Zn3AsCl3 (Pm)

The starting structure is a calculated one, made by putting other elements into a structure from the Materials Project or the Crystallography Open Database and relaxing it with the learned potential PET-OMat.

How was it computed?
r2SCAN: meta-GGA DFT (our DFT code), gave the structure
HSE06: hybrid DFT (VASP), at the r2SCAN geometry
PBEsol: plane-wave DFT (our DFT code), relaxed for itself
PET-OMAD-S: machine-learned potential, relaxed for itself

Computing times, on virtual CPUs of a shared AMD EPYC server
Method | k-points | One run
r2SCAN (our DFT code) | 4×7×4 | 70 s on 1 CPU
PBEsol (our DFT code) | 4×7×4 | 39 s on 1 CPU
r2SCAN+rVV10 (VASP) | 4×7×4 | not given
B1WC (VASP) | 2×4×2 | not given
HSE06 (VASP) | 2×4×2 | not given
PET-OMAD-S | n/a | under 1 s on 1 CPU
One run is the wall time to compute the 7-atom cell from scratch, at fixed geometry with those k-points, plus any analysis of its bands, orbitals and charges, which differs between methods.

Where are the atoms?
The crystal is monoclinic (Pm). Its primitive cell in extended XYZ format, in Å:
7
Lattice="6.5472 0 -0.0876 0 4.0359 0 -0.2153 0 6.7259" pbc="T T T"
Cl 5.614 0 2.043
Cl 5.327 2.018 5.655
Cl 2.728 2.018 3.031
Zn 6.535 0 -0.059
Zn 3.336 0 1.755
Zn 2.845 2.018 5.449
As 2.091 0 6.371

What does the calculation predict?
Property | Method and value
Band gap (eV) | r2SCAN gives 1.58, HSE06 gives 2.13, PBEsol gives 1.04
Formation energy (eV/atom) | r2SCAN gives −0.958, PBEsol gives −0.775, PET-OMAD-S gives −0.768
Volume per atom (Å³) | r2SCAN gives 25.38, PBEsol gives 25.03, PET-OMAD-S gives 25.05
Mean static permittivity | r2SCAN gives 8.5
Bulk modulus (GPa) | PBEsol gives 27, PET-OMAD-S gives 28
Harmonic-mean electron mass (m_e) | r2SCAN gives 0.261, PBEsol gives 0.220
Harmonic-mean hole mass (m_e) | r2SCAN gives 0.34, PBEsol gives 0.29
Mean electronic permittivity | r2SCAN gives 4.16
Shear modulus (GPa) | PBEsol gives 12, PET-OMAD-S gives 12

In r2SCAN the gap is direct.

What is known of its stability?
At 0 K, r2SCAN finds no imaginary vibration at the zone centre.